Relaxed structures: SnGe2Si5

One point defect at a time was put into SnGe2Si5: Sn vacancy (next to 3 Ge and 1 Si); Ge interstitial. The perfect cell has 48 atoms. Its lattice was held, and the atoms relaxed.

SnGe2Si5 (P3m1), relaxed in r2SCAN:
{"group": "P3m1", "cell": {"a": 3.964, "c": 26.341}, "sites": [["Ge", "1b", "1/3", "2/3", 0.4817], ["Ge", "1c", "2/3", "1/3", 0.5137], ["Ge", "1c", "2/3", "1/3", 0.6063], ["Ge", "1c", "2/3", "1/3", 0.7763], ["Si", "1b", "1/3", "2/3", 0.1344], ["Si", "1b", "1/3", "2/3", 0.2248], ["Si", "1b", "1/3", "2/3", 0.3907], ["Si", "1b", "1/3", "2/3", 0.7463], ["Si", "1b", "1/3", "2/3", 0.8967], ["Si", "1b", "1/3", "2/3", 0.987], ["Si", "1c", "2/3", "1/3", 0.0156], ["Si", "1c", "2/3", "1/3", 0.1059], ["Si", "1c", "2/3", "1/3", 0.2529], ["Si", "1c", "2/3", "1/3", 0.8684], ["Sn", "1b", "1/3", "2/3", 0.6477], ["Sn", "1c", "2/3", "1/3", 0.3517]]}

SnGe2Si5 (P3m1), relaxed in PBEsol:
{"group": "P3m1", "cell": {"a": 3.955, "c": 26.252}, "sites": [["Ge", "1b", "1/3", "2/3", 0.5188], ["Ge", "1c", "2/3", "1/3", 0.2229], ["Ge", "1c", "2/3", "1/3", 0.3938], ["Ge", "1c", "2/3", "1/3", 0.4864], ["Si", "1b", "1/3", "2/3", 0.0125], ["Si", "1b", "1/3", "2/3", 0.1029], ["Si", "1b", "1/3", "2/3", 0.2527], ["Si", "1b", "1/3", "2/3", 0.6099], ["Si", "1b", "1/3", "2/3", 0.7758], ["Si", "1b", "1/3", "2/3", 0.8662], ["Si", "1c", "2/3", "1/3", 0.1307], ["Si", "1c", "2/3", "1/3", 0.7481], ["Si", "1c", "2/3", "1/3", 0.8942], ["Si", "1c", "2/3", "1/3", 0.9845], ["Sn", "1b", "1/3", "2/3", 0.3512], ["Sn", "1c", "2/3", "1/3", 0.6493]]}

A neutral Sn vacancy (next to 3 Ge and 1 Si) in SnGe2Si5 (P3m1), 48-atom cell, relaxed in r2SCAN:
{"group": "P31m", "cell": {"a": 6.865, "c": 26.341}, "sites": [["Ge", "1a", 0, 0, 0.48], ["Ge", "2b", "1/3", "2/3", 0.4881], ["Ge", "3c", 0, 0.671, 0.7721], ["Ge", "3c", 0, 0.6771, 0.5195], ["Ge", "3c", 0, 0.7552, 0.6131], ["Si", "1a", 0, 0, 0.1344], ["Si", "1a", 0, 0, 0.2255], ["Si", "1a", 0, 0, 0.3901], ["Si", "1a", 0, 0, 0.7384], ["Si", "1a", 0, 0, 0.8943], ["Si", "1a", 0, 0, 0.985], ["Si", "2b", "1/3", "2/3", 0.1339], ["Si", "2b", "1/3", "2/3", 0.2247], ["Si", "2b", "1/3", "2/3", 0.396], ["Si", "2b", "1/3", "2/3", 0.7434], ["Si", "2b", "1/3", "2/3", 0.8937], ["Si", "2b", "1/3", "2/3", 0.9847], ["Si", "3c", 0, 0.6652, 0.2537], ["Si", "3c", 0, 0.6667, 0.014], ["Si", "3c", 0, 0.6667, 0.1049], ["Si", "3c", 0, 0.6678, 0.8652], ["Sn", "2b", "1/3", "2/3", 0.6437], ["Sn", "3c", 0, 0.6614, 0.3532]]}

A neutral Sn vacancy (next to 3 Ge and 1 Si) in SnGe2Si5 (P3m1), 48-atom cell, relaxed in PBEsol:
{"group": "P31m", "cell": {"a": 6.85, "c": 26.252}, "sites": [["Ge", "1a", 0, 0, 0.4806], ["Ge", "2b", "1/3", "2/3", 0.4897], ["Ge", "3c", 0, 0.6755, 0.7709], ["Ge", "3c", 0, 0.6783, 0.5214], ["Ge", "3c", 0, 0.7607, 0.6155], ["Si", "1a", 0, 0, 0.1341], ["Si", "1a", 0, 0, 0.2255], ["Si", "1a", 0, 0, 0.3903], ["Si", "1a", 0, 0, 0.7325], ["Si", "1a", 0, 0, 0.8938], ["Si", "1a", 0, 0, 0.9847], ["Si", "2b", "1/3", "2/3", 0.1335], ["Si", "2b", "1/3", "2/3", 0.2246], ["Si", "2b", "1/3", "2/3", 0.3972], ["Si", "2b", "1/3", "2/3", 0.7436], ["Si", "2b", "1/3", "2/3", 0.8926], ["Si", "2b", "1/3", "2/3", 0.984], ["Si", "3c", 0, 0.665, 0.2536], ["Si", "3c", 0, 0.6665, 0.0134], ["Si", "3c", 0, 0.6667, 0.1045], ["Si", "3c", 0, 0.6688, 0.8643], ["Sn", "2b", "1/3", "2/3", 0.644], ["Sn", "3c", 0, 0.6602, 0.3533]]}

A neutral Ge interstitial in SnGe2Si5 (P3m1), 48-atom cell, relaxed in r2SCAN:
{"group": "P31m", "cell": {"a": 6.865, "c": 26.341}, "sites": [["Ge", "1a", 0, 0, 0.4271], ["Ge", "3c", 0, 0.3245, 0.5182], ["Ge", "3c", 0, 0.3298, 0.6105], ["Ge", "3c", 0, 0.3331, 0.7787], ["Ge", "3c", 0, 0.6542, 0.4852], ["Si", "3c", 0, 0.3322, 0.2496], ["Si", "3c", 0, 0.3332, 0.8703], ["Si", "3c", 0, 0.3334, 0.1054], ["Si", "3c", 0, 0.3335, 0.0156], ["Si", "3c", 0, 0.664, 0.3935], ["Si", "3c", 0, 0.6659, 0.2228], ["Si", "3c", 0, 0.6661, 0.7494], ["Si", "3c", 0, 0.6666, 0.898], ["Si", "3c", 0, 0.6667, 0.133], ["Si", "3c", 0, 0.6667, 0.9878], ["Sn", "3c", 0, 0.3353, 0.3487], ["Sn", "3c", 0, 0.6642, 0.6515]]}

A neutral Ge interstitial in SnGe2Si5 (P3m1), 48-atom cell, relaxed in PBEsol:
{"group": "P31m", "cell": {"a": 6.85, "c": 26.252}, "sites": [["Ge", "1a", 0, 0, 0.4285], ["Ge", "3c", 0, 0.3205, 0.5176], ["Ge", "3c", 0, 0.328, 0.6103], ["Ge", "3c", 0, 0.3331, 0.7796], ["Ge", "3c", 0, 0.6502, 0.4842], ["Si", "3c", 0, 0.3321, 0.2485], ["Si", "3c", 0, 0.3332, 0.8713], ["Si", "3c", 0, 0.3334, 0.1056], ["Si", "3c", 0, 0.3334, 0.0157], ["Si", "3c", 0, 0.661, 0.3925], ["Si", "3c", 0, 0.6659, 0.2224], ["Si", "3c", 0, 0.666, 0.7504], ["Si", "3c", 0, 0.6666, 0.8985], ["Si", "3c", 0, 0.6666, 0.1325], ["Si", "3c", 0, 0.6667, 0.9884], ["Sn", "3c", 0, 0.3322, 0.3475], ["Sn", "3c", 0, 0.6624, 0.6525]]}
